Relaxed structures: KNbO3

A uniaxial stress strained KNbO3 along [1-100]. Positive strain is tensile. The atoms and the rest of the lattice relaxed, so that the only stress is the imposed one.

KNbO3 (R3m), relaxed in AM05 (VASP):
{"group": "R3m", "cell": {"a": 5.672, "c": 6.97}, "sites": [["K", "3a", 0, 0, 0.0007], ["Nb", "3a", 0, 0, 0.4888], ["O", "9b", 0.0021, 0.5011, 0.0169]]}

KNbO3 (R3m), +0.5% uniaxial strain along [1-100], relaxed in r2SCAN (our DFT code) (doubtful: the cells may differ in a second way, such as a distortion that only some of them made, so their differences needn't come from the stated change):
{"group": "Cm", "cell": {"a": 5.694, "b": 5.677, "c": 4.028, "beta": 90.26}, "sites": [["K", "2a", 0.4993, 0.5, 0.984], ["Nb", "2a", 0.0114, 0.5, 0.4712], ["O", "2a", 0.4844, 0, 0.0039], ["O", "4b", 0.2324, 0.2515, 0.5004]]}

KNbO3 (R3m), +0.5% uniaxial strain along [1-100], relaxed in PBEsol (our DFT code) (doubtful: the cells may differ in a second way, such as a distortion that only some of them made, so their differences needn't come from the stated change):
{"group": "Cm", "cell": {"a": 5.664, "b": 5.652, "c": 4.015, "beta": 90.25}, "sites": [["K", "2a", 0.4986, 0.5, 0.9841], ["Nb", "2a", 0.0088, 0.5, 0.4726], ["O", "2a", 0.485, 0, 0.0022], ["O", "4b", 0.2337, 0.2505, 0.5005]]}

KNbO3 (R3m), +0.5% uniaxial strain along [1-100], relaxed in AM05 (VASP) (doubtful: the cells may differ in a second way, such as a distortion that only some of them made, so their differences needn't come from the stated change):
{"group": "Cm", "cell": {"a": 5.68, "b": 5.667, "c": 4.025, "beta": 90.24}, "sites": [["K", "2a", 0.499, 0.5, 0.984], ["Nb", "2a", 0.0106, 0.5, 0.4713], ["O", "2a", 0.4848, 0, 0.0039], ["O", "4b", 0.2327, 0.2513, 0.5003]]}

KNbO3 (R3m), +1% uniaxial strain along [1-100], relaxed in r2SCAN (our DFT code) (doubtful: the cells may differ in a second way, such as a distortion that only some of them made, so their differences needn't come from the stated change):
{"group": "Cm", "cell": {"a": 5.671, "b": 5.658, "c": 4.062, "beta": 90.33}, "sites": [["K", "2a", 0.4981, 0.5, 0.9816], ["Nb", "2a", 0.0085, 0.5, 0.4664], ["O", "2a", 0.4866, 0, 0.0072], ["O", "4b", 0.2334, 0.2506, 0.5023]]}

KNbO3 (R3m), +1% uniaxial strain along [1-100], relaxed in PBEsol (our DFT code) (doubtful: the cells may differ in a second way, such as a distortion that only some of them made, so their differences needn't come from the stated change):
{"group": "Cm", "cell": {"a": 5.653, "b": 5.638, "c": 4.04, "beta": 90.42}, "sites": [["K", "2a", 0.4978, 0.5, 0.9821], ["Nb", "2a", 0.0069, 0.5, 0.469], ["O", "2a", 0.4866, 0, 0.0046], ["O", "4b", 0.2343, 0.2499, 0.5021]]}

KNbO3 (R3m), +1% uniaxial strain along [1-100], relaxed in AM05 (VASP) (doubtful: the cells may differ in a second way, such as a distortion that only some of them made, so their differences needn't come from the stated change):
{"group": "Cm", "cell": {"a": 5.665, "b": 5.65, "c": 4.053, "beta": 90.37}, "sites": [["K", "2a", 0.4981, 0.5, 0.9819], ["Nb", "2a", 0.0084, 0.5, 0.4675], ["O", "2a", 0.4866, 0, 0.0067], ["O", "4b", 0.2334, 0.2506, 0.5019]]}

KNbO3 (R3m), +1.5% uniaxial strain along [1-100], relaxed in r2SCAN (our DFT code):
{"group": "Cm", "cell": {"a": 5.661, "b": 5.639, "c": 4.102, "beta": 90.24}, "sites": [["K", "2a", 0.4971, 0.5, 0.0046], ["Nb", "2a", 0.0064, 0.5, 0.5213], ["O", "2a", 0.4888, 0, 0.9731], ["O", "4b", 0.2338, 0.2501, 0.4805]]}

KNbO3 (R3m), +1.5% uniaxial strain along [1-100], relaxed in PBEsol (our DFT code):
{"group": "Cm", "cell": {"a": 5.642, "b": 5.619, "c": 4.076, "beta": 90.41}, "sites": [["K", "2a", 0.4965, 0.5, 0.004], ["Nb", "2a", 0.0041, 0.5, 0.5189], ["O", "2a", 0.4892, 0, 0.976], ["O", "4b", 0.2351, 0.2496, 0.4805]]}

KNbO3 (R3m), +1.5% uniaxial strain along [1-100], relaxed in AM05 (VASP):
{"group": "Cm", "cell": {"a": 5.651, "b": 5.63, "c": 4.095, "beta": 90.28}, "sites": [["K", "2a", 0.497, 0.5, 0.0044], ["Nb", "2a", 0.0058, 0.5, 0.5206], ["O", "2a", 0.489, 0, 0.9735], ["O", "4b", 0.234, 0.25, 0.4808]]}

KNbO3 (R3m), +1.5% uniaxial strain along [1-100], other dimensions held, relaxed in r2SCAN (our DFT code):
{"group": "Cm", "cell": {"a": 5.724, "b": 5.68, "c": 4.062, "beta": 90.58}, "sites": [["K", "2a", 0.4995, 0.5, 0.0012], ["Nb", "2a", 0.0118, 0.5, 0.5157], ["O", "2a", 0.4857, 0, 0.9765], ["O", "4b", 0.2315, 0.2518, 0.4832]]}

KNbO3 (R3m), +1.5% uniaxial strain along [1-100], other dimensions held, relaxed in PBEsol (our DFT code):
{"group": "Cm", "cell": {"a": 5.697, "b": 5.658, "c": 4.045, "beta": 90.65}, "sites": [["K", "2a", 0.499, 0.5, 0.001], ["Nb", "2a", 0.0095, 0.5, 0.5139], ["O", "2a", 0.486, 0, 0.9786], ["O", "4b", 0.2327, 0.2509, 0.4832]]}

KNbO3 (R3m), +1.5% uniaxial strain along [1-100], other dimensions held, relaxed in AM05 (VASP):
{"group": "Cm", "cell": {"a": 5.713, "b": 5.672, "c": 4.056, "beta": 90.62}, "sites": [["K", "2a", 0.4994, 0.5, 0.0011], ["Nb", "2a", 0.0113, 0.5, 0.5151], ["O", "2a", 0.4859, 0, 0.9767], ["O", "4b", 0.2317, 0.2518, 0.4835]]}
